Relaxed structures: Zr4PtAg

One point defect at a time was put into Zr4PtAg: Ag-on-Zr antisite (14-fold site); Zr-on-Ag antisite; Pt-on-Ag antisite. The perfect cell has 24 atoms. Its lattice was held, and the atoms relaxed.

Zr4PtAg (P4/mmm), relaxed in PBEsol:
{"group": "P4/mmm", "cell": {"a": 3.308, "c": 11.0}, "sites": [["Ag", "1d", 0.5, 0.5, 0.5], ["Pt", "1a", 0, 0, 0], ["Zr", "2g", 0, 0, 0.3318], ["Zr", "2h", 0.5, 0.5, 0.1493]]}

Zr4PtAg (P4/mmm), relaxed in r2SCAN+SOC:
{"group": "P4/mmm", "cell": {"a": 3.335, "c": 11.161}, "sites": [["Ag", "1d", 0.5, 0.5, 0.5], ["Pt", "1a", 0, 0, 0], ["Zr", "2g", 0, 0, 0.3307], ["Zr", "2h", 0.5, 0.5, 0.1484]]}

A neutral Ag-on-Zr antisite (14-fold site) in Zr4PtAg (P4/mmm), 24-atom cell, relaxed in r2SCAN:
{"group": "I4mm", "cell": {"a": 6.667, "c": 22.352}, "sites": [["Ag", "2a", 0, 0, 0.1659], ["Ag", "8c", 0.2463, 0.2463, 0.2474], ["Pt", "2a", 0, 0, 0.5037], ["Pt", "2a", 0, 0, 0.9922], ["Pt", "4b", 0, 0.5, 0.0035], ["Zr", "2a", 0, 0, 0.3336], ["Zr", "2a", 0, 0, 0.6648], ["Zr", "2a", 0, 0, 0.8328], ["Zr", "4b", 0, 0.5, 0.166], ["Zr", "4b", 0, 0.5, 0.3343], ["Zr", "8c", 0.2457, 0.2457, 0.0762], ["Zr", "8c", 0.249, 0.249, 0.4262]]}

A neutral Ag-on-Zr antisite (14-fold site) in Zr4PtAg (P4/mmm), 24-atom cell, relaxed in PBEsol:
{"group": "I4mm", "cell": {"a": 6.616, "c": 21.999}, "sites": [["Ag", "2a", 0, 0, 0.1666], ["Ag", "8c", 0.2467, 0.2467, 0.2474], ["Pt", "2a", 0, 0, 0.5043], ["Pt", "2a", 0, 0, 0.9924], ["Pt", "4b", 0, 0.5, 0.0032], ["Zr", "2a", 0, 0, 0.3323], ["Zr", "2a", 0, 0, 0.6648], ["Zr", "2a", 0, 0, 0.8323], ["Zr", "4b", 0, 0.5, 0.1666], ["Zr", "4b", 0, 0.5, 0.3338], ["Zr", "8c", 0.2452, 0.2452, 0.0766], ["Zr", "8c", 0.2485, 0.2485, 0.426]]}

A neutral Ag-on-Zr antisite (14-fold site) in Zr4PtAg (P4/mmm), 24-atom cell, relaxed in r2SCAN+SOC:
{"group": "I4mm", "cell": {"a": 6.669, "c": 22.321}, "sites": [["Ag", "2a", 0, 0, 0.166], ["Ag", "8c", 0.2462, 0.2462, 0.2474], ["Pt", "2a", 0, 0, 0.5037], ["Pt", "2a", 0, 0, 0.992], ["Pt", "4b", 0, 0.5, 0.0037], ["Zr", "2a", 0, 0, 0.3336], ["Zr", "2a", 0, 0, 0.6647], ["Zr", "2a", 0, 0, 0.8328], ["Zr", "4b", 0, 0.5, 0.166], ["Zr", "4b", 0, 0.5, 0.3342], ["Zr", "8c", 0.2456, 0.2456, 0.0761], ["Zr", "8c", 0.249, 0.249, 0.4263]]}

A neutral Zr-on-Ag antisite in Zr4PtAg (P4/mmm), 24-atom cell, relaxed in r2SCAN:
{"group": "I4/mmm", "cell": {"a": 6.667, "c": 22.352}, "sites": [["Ag", "2a", 0, 0, 0], ["Ag", "4c", 0, 0.5, 0], ["Pt", "8f", 0.25, 0.25, 0.25], ["Zr", "2b", 0, 0, 0.5], ["Zr", "4e", 0, 0, 0.1766], ["Zr", "4e", 0, 0, 0.3259], ["Zr", "8g", 0, 0.5, 0.1768], ["Zr", "16m", 0.2498, 0.2498, 0.4145]]}

A neutral Zr-on-Ag antisite in Zr4PtAg (P4/mmm), 24-atom cell, relaxed in PBEsol:
{"group": "I4/mmm", "cell": {"a": 6.616, "c": 21.999}, "sites": [["Ag", "2a", 0, 0, 0], ["Ag", "4c", 0, 0.5, 0], ["Pt", "8f", 0.25, 0.25, 0.25], ["Zr", "2b", 0, 0, 0.5], ["Zr", "4e", 0, 0, 0.1761], ["Zr", "4e", 0, 0, 0.3262], ["Zr", "8g", 0, 0.5, 0.1762], ["Zr", "16m", 0.2499, 0.2499, 0.4154]]}

A neutral Zr-on-Ag antisite in Zr4PtAg (P4/mmm), 24-atom cell, relaxed in r2SCAN+SOC:
{"group": "I4/mmm", "cell": {"a": 6.669, "c": 22.321}, "sites": [["Ag", "2a", 0, 0, 0], ["Ag", "4c", 0, 0.5, 0], ["Pt", "8f", 0.25, 0.25, 0.25], ["Zr", "2b", 0, 0, 0.5], ["Zr", "4e", 0, 0, 0.1768], ["Zr", "4e", 0, 0, 0.3258], ["Zr", "8g", 0, 0.5, 0.1769], ["Zr", "16m", 0.2499, 0.2499, 0.4145]]}

A neutral Pt-on-Ag antisite in Zr4PtAg (P4/mmm), 24-atom cell, relaxed in r2SCAN:
{"group": "I4/mmm", "cell": {"a": 6.667, "c": 22.352}, "sites": [["Ag", "2a", 0, 0, 0], ["Ag", "4c", 0, 0.5, 0], ["Pt", "2b", 0, 0, 0.5], ["Pt", "8f", 0.25, 0.25, 0.25], ["Zr", "4e", 0, 0, 0.1741], ["Zr", "4e", 0, 0, 0.3233], ["Zr", "8g", 0, 0.5, 0.1749], ["Zr", "16m", 0.2465, 0.2465, 0.4174]]}

A neutral Pt-on-Ag antisite in Zr4PtAg (P4/mmm), 24-atom cell, relaxed in PBEsol:
{"group": "I4/mmm", "cell": {"a": 6.616, "c": 21.999}, "sites": [["Ag", "2a", 0, 0, 0], ["Ag", "4c", 0, 0.5, 0], ["Pt", "2b", 0, 0, 0.5], ["Pt", "8f", 0.25, 0.25, 0.25], ["Zr", "4e", 0, 0, 0.1739], ["Zr", "4e", 0, 0, 0.3237], ["Zr", "8g", 0, 0.5, 0.1747], ["Zr", "16m", 0.2467, 0.2467, 0.4177]]}

A neutral Pt-on-Ag antisite in Zr4PtAg (P4/mmm), 24-atom cell, relaxed in r2SCAN+SOC:
{"group": "I4/mmm", "cell": {"a": 6.669, "c": 22.321}, "sites": [["Ag", "2a", 0, 0, 0], ["Ag", "4c", 0, 0.5, 0], ["Pt", "2b", 0, 0, 0.5], ["Pt", "8f", 0.25, 0.25, 0.25], ["Zr", "4e", 0, 0, 0.1742], ["Zr", "4e", 0, 0, 0.3233], ["Zr", "8g", 0, 0.5, 0.175], ["Zr", "16m", 0.2464, 0.2464, 0.4174]]}
